Relaxed structures: Zr6FeCo5

Films of Zr6FeCo5 with (010) faces were cut to different thicknesses. Each has the bulk's composition, and bare surfaces. Indices refer to the conventional cell of the ordered crystal (Cmmm). On the cubic axes of the simpler crystal in which Fe and Co aren't told apart, (010) is of the type {110}. The in-plane lattice was held at the bulk's, and all atoms relaxed.

Zr6FeCo5 (Cmmm), spin-polarized, relaxed in PBEsol:
{"group": "Cmmm", "cell": {"a": 4.439, "b": 13.322, "c": 6.305}, "sites": [["Co", "2c", 0, 0.5, 0.5], ["Co", "4i", 0, 0.167, 0], ["Co", "4j", 0, 0.1669, 0.5], ["Fe", "2b", 0, 0.5, 0], ["Zr", "4k", 0, 0, 0.2491], ["Zr", "8n", 0, 0.3339, 0.2499]]}

Zr6FeCo5 (Cmmm), spin-polarized, relaxed in r2SCAN+rVV10:
{"group": "Cmmm", "cell": {"a": 4.524, "b": 13.57, "c": 6.379}, "sites": [["Co", "2c", 0, 0.5, 0.5], ["Co", "4i", 0, 0.1674, 0], ["Co", "4j", 0, 0.1666, 0.5], ["Fe", "2b", 0, 0.5, 0], ["Zr", "4k", 0, 0, 0.2483], ["Zr", "8n", 0, 0.3343, 0.2492]]}

The (010) surface of Zr6FeCo5 (Cmmm), 6.7 Å film, spin-polarized, relaxed in r2SCAN:
12
Lattice="6.4018 0 0 0 4.5399 0 0 0 17.4491" pbc="T T F"
Zr 1.579 0 6.446
Zr 4.823 0 6.446
Co 0 2.27 6.666
Co 3.201 2.27 6.681
Fe 0 0 8.725
Co 3.201 0 8.725
Zr 1.594 2.27 8.725
Zr 4.808 2.27 8.725
Co 0 2.27 10.783
Co 3.201 2.27 10.768
Zr 1.579 0 11.003
Zr 4.823 0 11.003

The (010) surface of Zr6FeCo5 (Cmmm), 6.7 Å film, spin-polarized, relaxed in PBEsol:
12
Lattice="6.3051 0 0 0 4.439 0 0 0 17.4491" pbc="T T F"
Zr 1.565 0 6.47
Zr 4.74 0 6.47
Co 0 2.22 6.752
Co 3.153 2.22 6.756
Fe 0 0 8.725
Co 3.153 0 8.725
Zr 1.574 2.22 8.725
Zr 4.731 2.22 8.725
Co 0 2.22 10.697
Co 3.153 2.22 10.693
Zr 1.565 0 10.979
Zr 4.74 0 10.979

The (010) surface of Zr6FeCo5 (Cmmm), 13.3 Å film, spin-polarized, relaxed in r2SCAN:
24
Lattice="6.4018 0 0 0 4.5399 0 0 0 24.1109" pbc="T T F"
Zr 1.584 0 6.362
Zr 4.818 0 6.362
Co 0 2.27 6.611
Co 3.201 2.27 6.643
Fe 0 0 8.598
Co 3.201 0 8.613
Zr 1.592 2.27 8.647
Zr 4.81 2.27 8.647
Zr 1.594 0 10.901
Zr 4.807 0 10.901
Co 3.201 2.27 10.946
Co 0 2.27 10.956
Co 0 0 13.155
Co 3.201 0 13.165
Zr 1.594 2.27 13.21
Zr 4.807 2.27 13.21
Zr 1.592 0 15.464
Zr 4.81 0 15.464
Fe 0 2.27 15.513
Co 3.201 2.27 15.497
Co 0 0 17.5
Co 3.201 0 17.468
Zr 1.584 2.27 17.749
Zr 4.818 2.27 17.749

The (010) surface of Zr6FeCo5 (Cmmm), 13.3 Å film, spin-polarized, relaxed in PBEsol:
24
Lattice="6.3051 0 0 0 4.439 0 0 0 24.1109" pbc="T T F"
Zr 1.564 0 6.463
Zr 4.741 0 6.463
Co 0 2.22 6.77
Co 3.153 2.22 6.776
Co 3.153 0 8.624
Fe 0 0 8.654
Zr 1.574 2.22 8.72
Zr 4.731 2.22 8.72
Zr 1.577 0 10.932
Zr 4.728 0 10.932
Co 0 2.22 10.979
Co 3.153 2.22 10.983
Co 0 0 13.132
Co 3.153 0 13.128
Zr 1.577 2.22 13.179
Zr 4.728 2.22 13.179
Zr 1.574 0 15.391
Zr 4.731 0 15.391
Fe 0 2.22 15.457
Co 3.153 2.22 15.487
Co 0 0 17.341
Co 3.153 0 17.335
Zr 1.564 2.22 17.648
Zr 4.741 2.22 17.648

The (010) surface of Zr6FeCo5 (Cmmm), 20.0 Å film, spin-polarized, relaxed in r2SCAN:
36
Lattice="6.4018 0 0 0 4.5399 0 0 0 30.7727" pbc="T T F"
Zr 1.582 0 6.292
Zr 4.82 0 6.292
Co 0 2.27 6.538
Co 3.201 2.27 6.569
Fe 0 0 8.518
Co 3.201 0 8.537
Zr 1.593 2.27 8.574
Zr 4.809 2.27 8.574
Zr 1.595 0 10.83
Zr 4.807 0 10.83
Co 0 2.27 10.877
Co 3.201 2.27 10.867
Co 0 0 13.1
Co 3.201 0 13.112
Zr 1.596 2.27 13.132
Zr 4.806 2.27 13.132
Zr 1.589 0 15.386
Zr 4.813 0 15.386
Fe 0 2.27 15.386
Co 3.201 2.27 15.386
Zr 1.596 2.27 17.641
Zr 4.806 2.27 17.641
Co 0 0 17.672
Co 3.201 0 17.66
Zr 1.595 0 19.943
Zr 4.807 0 19.943
Co 0 2.27 19.896
Co 3.201 2.27 19.905
Co 3.201 0 22.236
Zr 1.593 2.27 22.199
Zr 4.809 2.27 22.199
Fe 0 0 22.255
Co 0 2.27 24.234
Co 3.201 2.27 24.204
Zr 1.582 0 24.48
Zr 4.82 0 24.48

The (010) surface of Zr6FeCo5 (Cmmm), 20.0 Å film, spin-polarized, relaxed in PBEsol:
36
Lattice="6.3051 0 0 0 4.439 0 0 0 30.7727" pbc="T T F"
Zr 1.563 0 6.478
Zr 4.742 0 6.478
Co 0 2.22 6.785
Co 3.153 2.22 6.791
Co 3.153 0 8.637
Fe 0 0 8.671
Zr 1.574 2.22 8.733
Zr 4.731 2.22 8.733
Zr 1.578 0 10.942
Zr 4.727 0 10.942
Co 0 2.22 10.971
Co 3.153 2.22 10.982
Co 0 0 13.144
Co 3.153 0 13.15
Zr 1.577 2.22 13.178
Zr 4.728 2.22 13.178
Zr 1.571 0 15.386
Zr 4.734 0 15.386
Fe 0 2.22 15.386
Co 3.153 2.22 15.386
Co 0 0 17.629
Co 3.153 0 17.622
Zr 1.577 2.22 17.594
Zr 4.728 2.22 17.594
Zr 1.578 0 19.83
Zr 4.727 0 19.83
Co 0 2.22 19.801
Co 3.153 2.22 19.791
Zr 1.574 2.22 22.039
Zr 4.731 2.22 22.039
Fe 0 0 22.102
Co 3.153 0 22.135
Co 0 2.22 23.988
Co 3.153 2.22 23.982
Zr 1.563 0 24.294
Zr 4.742 0 24.294

The (010) surface of Zr6FeCo5 (Cmmm), 20.0 Å film, spin-polarized, relaxed in r2SCAN+rVV10:
36
Lattice="6.3807 0 0 0 4.5235 0 0 0 30.7727" pbc="T T F"
Zr 1.579 0 6.313
Zr 4.802 0 6.313
Co 0 2.262 6.568
Co 3.19 2.262 6.597
Fe 0 0 8.544
Co 3.19 0 8.558
Zr 1.587 2.262 8.597
Zr 4.794 2.262 8.597
Zr 1.589 0 10.845
Zr 4.791 0 10.845
Co 0 2.262 10.89
Co 3.19 2.262 10.882
Co 0 0 13.11
Co 3.19 0 13.119
Zr 1.59 2.262 13.14
Zr 4.79 2.262 13.14
Zr 1.584 0 15.386
Zr 4.797 0 15.386
Fe 0 2.262 15.386
Co 3.19 2.262 15.386
Zr 1.59 2.262 17.633
Zr 4.79 2.262 17.633
Co 0 0 17.663
Co 3.19 0 17.654
Zr 1.589 0 19.927
Zr 4.791 0 19.927
Co 0 2.262 19.882
Co 3.19 2.262 19.89
Fe 0 0 22.229
Co 3.19 0 22.215
Zr 1.587 2.262 22.175
Zr 4.794 2.262 22.175
Co 0 2.262 24.205
Co 3.19 2.262 24.176
Zr 1.579 0 24.46
Zr 4.802 0 24.46
